Relaxed structures: NiP2

In NiP2, every Ni atom was replaced by Pd or Pt. Each began in the structure of NiP2, and the atoms and the lattice relaxed within its symmetry.

PtP2 (C2/c), relaxed in r2SCAN (VASP):
{"group": "C2/c", "cell": {"a": 7.006, "b": 5.825, "c": 5.83, "beta": 121.73}, "sites": [["P", "8f", 0.1838, 0.1247, 0.3319], ["Pt", "4c", 0.25, 0.25, 0]]}

PdP2 (C2/c), held on the lattice of NiP2, relaxed in r2SCAN (VASP):
{"group": "C2/c", "cell": {"a": 6.46, "b": 5.568, "c": 5.591, "beta": 119.15}, "sites": [["P", "8f", 0.1885, 0.1246, 0.8366], ["Pd", "4d", 0.25, 0.25, 0.5]]}
